SiTiN2O (I4mm)

SiTiN2O was modelled from HfZrN2O (Cm) by replacing Zr by Ti, then replacing Hf by Si.

Method
Our DFT code relaxed the cell in r2SCAN, with our DFT code's soft PAW datasets, plane waves to 500 eV, Gaussian smearing of 0.1 eV. That geometry also served for the hybrid HSE06 (VASP) and RPA@r2SCAN (VASP). A copy was also relaxed with PBEsol (GPAW).

Computing times, on virtual CPUs of a shared AMD EPYC server
Method | k-points | One run
r2SCAN (our DFT code) | 9×9×9 | not given
r2SCAN (GPAW) | 9×9×9 | 3.2 min on 6 CPUs
PBEsol (GPAW) | 9×9×9 | 3.2 min on 2 CPUs
r2SCAN+rVV10 (VASP) | 9×9×9 | not given
TASK (VASP) | 9×9×9 | not given
HSE06 (VASP) | 5×5×5 | not given
RPA@r2SCAN (VASP) | n/a | not given
One run is the wall time to compute the 5-atom cell from scratch, at fixed geometry with those k-points, plus any analysis of its bands, orbitals and charges, which differs between methods. The RPA's time for a cell covers about twenty starts of its program, on the primitive cell and several k-meshes, which count as one run.

A machine-learned potential finds that this structure, once disturbed, distorts and gains at least 127 meV per atom. The RPA's numerical error is about 5 meV per atom in a crystal with a clear gap and 15 in one without, or at times three times that, so it doesn't resolve smaller differences.

Structure
The crystal is tetragonal, I4mm (No. 107), with a = 3.565 Å, c = 9.689 Å. Its sites are N 4b (0, 1/2, 0.056); O 2a (0, 0, 0.831); Ti 2a (0, 0, 0.644); Si 2a (0, 0, 0.999). Ti has 4 N at 1.98 and 1 O at 1.81 Å; Si has 4 N at 1.87 and 1 O at 1.63 Å.

Properties
Property | Method and value
Band gap (eV) | r2SCAN gives 2.34, HSE06 gives 3.46, PBEsol gives 1.86
Formation energy (eV/atom) | r2SCAN gives −1.746, PBEsol gives −1.619, RPA@r2SCAN gives −1.575
Volume per atom (Å³) | r2SCAN gives 12.31, PBEsol gives 12.39
Harmonic-mean hole mass (m_e) | r2SCAN gives 0.72, PBEsol gives 0.71

In r2SCAN the gap is indirect; the valence edge is mainly N p; the conduction edge is mainly Ti d.

Stability
At 0 K, AM05 in the program VASP finds no imaginary vibration at the zone centre.